Relaxed structures: Ca2GeO4

The crystal structure of Ca2GeO4 was changed from P21/c to I4/mmm, P63mc or P-3m1. The composition was held, and the atoms and the lattice relaxed within each structure's symmetry.

Ca2GeO4 (I4/mmm), unstable to distortion according to a learned potential, relaxed in PBEsol:
{"group": "I4/mmm", "cell": {"a": 3.738, "c": 11.636}, "sites": [["Ca", "4e", 0, 0, 0.3544], ["Ge", "2a", 0, 0, 0], ["O", "4c", 0, 0.5, 0], ["O", "4e", 0, 0, 0.1625]]}

Ca2GeO4 (P-3m1), unstable to distortion according to a learned potential, relaxed in PBEsol:
{"group": "P-3m1", "cell": {"a": 5.713, "c": 6.801}, "sites": [["Ca", "1a", 0, 0, 0], ["Ca", "1b", 0, 0, 0.5], ["Ca", "2d", "1/3", "2/3", 0.6337], ["Ge", "2d", "1/3", "2/3", 0.1872], ["O", "2d", "1/3", "2/3", 0.9364], ["O", "6i", 0.1719, 0.3438, 0.2962]]}
